Relaxed structures: Mo3Pt

The amount of Au in Mo3Pt was varied, by putting it in place of one Pt atom in cells of 32 and 16 atoms. In each cell the atoms and the lattice relaxed.

Mo3Pt (Pm-3n), relaxed in TPSS (VASP):
{"group": "Pm-3n", "cell": {"a": 4.992}, "sites": [["Mo", "6c", 0, 0.5, 0.25], ["Pt", "2a", 0, 0, 0]]}

Au substituting for Pt in Mo3Pt (Pm-3n), 12.5% Au, relaxed in PBEsol (VASP):
{"group": "Im-3", "cell": {"a": 9.925}, "sites": [["Au", "2a", 0, 0, 0], ["Mo", "24g", 0, 0.2502, 0.3751], ["Mo", "24g", 0, 0.2514, 0.1255], ["Pt", "6b", 0, 0, 0.5], ["Pt", "8c", 0.25, 0.25, 0.25]]}

Au substituting for Pt in Mo3Pt (Pm-3n), 25% Au, relaxed in PBEsol (VASP):
{"group": "Fm-3", "cell": {"a": 9.934}, "sites": [["Au", "4a", 0, 0, 0], ["Mo", "48h", 0, 0.2488, 0.3745], ["Pt", "4b", 0, 0, 0.5], ["Pt", "8c", 0.25, 0.25, 0.25]]}

Au substituting for Pt in Mo3Pt (Pm-3n), 25% Au, relaxed in TPSS (VASP):
{"group": "Fm-3", "cell": {"a": 10.003}, "sites": [["Au", "4a", 0, 0, 0], ["Mo", "48h", 0, 0.2488, 0.3745], ["Pt", "4b", 0, 0, 0.5], ["Pt", "8c", 0.25, 0.25, 0.25]]}
